Relaxed structures: AgCu4NiSn2

Biaxial strain was applied to AgCu4NiSn2 in the (100) plane. Positive strain is tensile. Indices refer to the conventional cell of the ordered crystal (Amm2). On the hexagonal axes of the simpler crystal in which Cu and Sn aren't told apart, (100) is of the type {0001}. The atoms and the rest of the lattice relaxed, so that the only stress is the imposed one.

AgCu4NiSn2 (Amm2), -0.5% biaxial strain in the (100) plane, relaxed in PBEsol (VASP):
{"group": "Amm2", "cell": {"a": 4.376, "b": 5.489, "c": 9.501}, "sites": [["Ag", "2a", 0, 0, 0.8399], ["Cu", "4d", 0, 0.2353, 0.0798], ["Cu", "4e", 0.5, 0.2399, 0.9238], ["Ni", "2b", 0.5, 0, 0.1652], ["Sn", "2a", 0, 0, 0.3286], ["Sn", "2b", 0.5, 0, 0.659]]}

AgCu4NiSn2 (Amm2), +0.5% biaxial strain in the (100) plane, relaxed in PBEsol (VASP):
{"group": "Amm2", "cell": {"a": 4.331, "b": 5.544, "c": 9.596}, "sites": [["Ag", "2a", 0, 0, 0.8401], ["Cu", "4d", 0, 0.2329, 0.0795], ["Cu", "4e", 0.5, 0.2395, 0.9249], ["Ni", "2b", 0.5, 0, 0.1643], ["Sn", "2a", 0, 0, 0.3285], ["Sn", "2b", 0.5, 0, 0.6584]]}

AgCu4NiSn2 (Amm2), +1% biaxial strain in the (100) plane, relaxed in PBEsol (VASP):
{"group": "Amm2", "cell": {"a": 4.308, "b": 5.572, "c": 9.644}, "sites": [["Ag", "2a", 0, 0, 0.8402], ["Cu", "4d", 0, 0.2316, 0.0794], ["Cu", "4e", 0.5, 0.2393, 0.9255], ["Ni", "2b", 0.5, 0, 0.1637], ["Sn", "2a", 0, 0, 0.3284], ["Sn", "2b", 0.5, 0, 0.658]]}

AgCu4NiSn2 (Amm2), +1% biaxial strain in the (100) plane, other dimensions held, relaxed in PBEsol (VASP):
{"group": "Amm2", "cell": {"a": 4.353, "b": 5.572, "c": 9.644}, "sites": [["Ag", "2a", 0, 0, 0.8401], ["Cu", "4d", 0, 0.2321, 0.0794], ["Cu", "4e", 0.5, 0.2387, 0.9253], ["Ni", "2b", 0.5, 0, 0.1641], ["Sn", "2a", 0, 0, 0.3283], ["Sn", "2b", 0.5, 0, 0.6582]]}
